Computed properties of HfPtGa (P-6m2)

HfPtGa was modelled from HfAuGa (P-6m2) by replacing Au by Pt.

Structure relaxed by r2SCAN in our DFT code. Relaxed separately: the hybrid HSE06 (our DFT code), PBEsol (our DFT code) and the machine-learned potential PET-OMat-S.

Computing times, on virtual CPUs of a shared AMD EPYC server
Method | k-points | One run
r2SCAN (our DFT code) | 9×9×6 | 70 s on 1 CPU
r2SCAN (GPAW) | 9×9×6 | not given
PBEsol (our DFT code) | 9×9×6 | 44 s on 1 CPU
SCAN+rVV10 (VASP) | 9×9×6 | not given
r2SCAN+SOC (our DFT code) | 9×9×6 | 2.1 min on 1 CPU
HSE06 (our DFT code) | 7×7×5 | 77 s on 4 CPUs
PET-OMat-S | n/a | under 1 s on 1 CPU
One run is the wall time to compute the 6-atom cell from scratch, at fixed geometry with those k-points, plus any analysis of its bands, orbitals and charges, which differs between methods.

A machine-learned potential finds that this structure, once disturbed, distorts and gains at least 14 meV per atom. HSE06 tends to make a metal's bands too wide and its moments too large, so a GGA is often nearer to measurement. The density of states is a broadened average over interpolated bands, and can be 20% or more from the value at the Fermi level itself.

Property | Method and value
Formation energy (eV/atom) | r2SCAN gives −0.919, HSE06 gives −0.971, PBEsol gives −0.886, PET-OMat-S gives −0.829
Volume per atom (Å³) | r2SCAN gives 17.04, HSE06 gives 17.19, PBEsol gives 16.47, PET-OMat-S gives 17.42
Bulk modulus (GPa) | HSE06 gives 161, PBEsol gives 170, PET-OMat-S gives 133
Density of states within 0.4 eV of E_F (states/eV per atom) | r2SCAN gives 0.60, HSE06 gives 0.50, PBEsol gives 0.57
Shear modulus (GPa) | PBEsol gives 75, PET-OMat-S gives 46
Debye temperature from elasticity (K) | PBEsol gives 293, PET-OMat-S gives 233

It has no band gap in r2SCAN. It has none in HSE06 either.

At 0 K, r2SCAN finds it unstable, with imaginary vibration at the zone centre (down to 61i cm⁻¹), though PBEsol finds no imaginary vibration at the zone centre.

The crystal is hexagonal (P-6m2). Its 6-atom cell in extended XYZ format, in Å:
6
Lattice="4.3536 0 0 -2.1768 3.7703 0 0 0 6.227" pbc="T T T"
Ga 2.177 1.257 1.557
Ga 2.177 1.257 4.67
Hf 0 0 0
Hf 0 0 3.113
Pt 0 2.514 1.557
Pt 0 2.514 4.67